SrPbCu2O2Se2 (P3m1)

This crystal was modelled from SrPbZn2O2S2 (P3m1) by replacing Zn by Cu, then replacing S by Se.

Method
r2SCAN+rVV10: meta-GGA DFT (our DFT code), gave the structure
HSE06: hybrid DFT (our DFT code), at the r2SCAN+rVV10 geometry
rVV10: plane-wave DFT (our DFT code), relaxed for itself
HSEsol+SOC: hybrid DFT (our DFT code), at the r2SCAN+rVV10 geometry

Computing times, on virtual CPUs of a shared AMD EPYC server
Method | k-points | One run
r2SCAN+rVV10 (our DFT code) | 12×12×4 | 1.8 min on 1 CPU
rVV10 (our DFT code) | 12×12×4 | 76 s on 1 CPU
r2SCAN (VASP) | 12×12×4 | not given
HSE06 (our DFT code) | 10×10×3 | 65 s on 8 CPUs
HSEsol+SOC (our DFT code) | 10×10×3 | 4.3 min on 16 CPUs
PBEsol+DMFT (w2dynamics) | 10×10×4 | not given
One run is the wall time to compute the 8-atom cell from scratch, at fixed geometry with those k-points, plus any analysis of its bands, orbitals and charges, which differs between methods. DMFT's k-points and times are for primitive cells, which can have fewer atoms, and one run covers its bands and all the iterations of its loop.

HSE06 tends to make a metal's bands too wide and its moments too large, so a GGA is often nearer to measurement. HSEsol+SOC tends to make a metal's bands too wide and its moments too large, so a GGA is often nearer to measurement. HSEsol is HSE06's screened hybrid on PBEsol in place of PBE. The density of states is a broadened average over interpolated bands, and can be 20% or more from the value at the Fermi level itself.

Structure
The crystal is trigonal (P3m1). Its primitive cell in POSCAR format:
SrPbCu2O2Se2
1.0
3.8994 0 0
-1.9497 3.3769 0
0 0 11.7986
O Se Cu Sr Pb
2 2 2 1 1
Direct
0.6667 0.3333 0.0627
0.6667 0.3333 0.5748
0 0 0.2946
0.3333 0.6667 0.7976
0.6667 0.3333 0.223
0.6667 0.3333 0.7396
0 0 0.0025
0.3333 0.6667 0.5044

Stability
At 0 K, r2SCAN+rVV10 finds no imaginary vibration at the zone centre.

Properties
Property | Method and value
Formation energy (eV/atom) | r2SCAN+rVV10 gives −1.099, rVV10 gives −1.054
Volume per atom (Å³) | r2SCAN+rVV10 gives 19.42, rVV10 gives 20.49
Bulk modulus (GPa) | rVV10 gives 60
Density of states at E_F (states/eV per atom) | r2SCAN+rVV10 gives 0.73, HSE06 gives 0.51, rVV10 gives 0.84, HSEsol+SOC gives 0.50
Shear modulus (GPa) | rVV10 gives 17
Debye temperature from elasticity (K) | rVV10 gives 204
Highest phonon at Γ (cm⁻¹) | r2SCAN+rVV10 gives 499, rVV10 gives 461

It has no band gap in r2SCAN+rVV10, and the states at the Fermi level are mainly Se p, Cu d and O p. It has none in HSE06 or HSEsol+SOC either. Dynamical mean-field theory (PBEsol+DMFT in w2dynamics; U = 9.4 eV and J = 0.98 eV on Cu d; a static U of 8 eV on O p and 3 eV on Se p) describes the paramagnet at 600 K. Such results depend on U and J, and some true Mott insulators stay metals. The paramagnet is a Fermi liquid. It has a mass enhancement of 1.1 and no large unscreened d moment.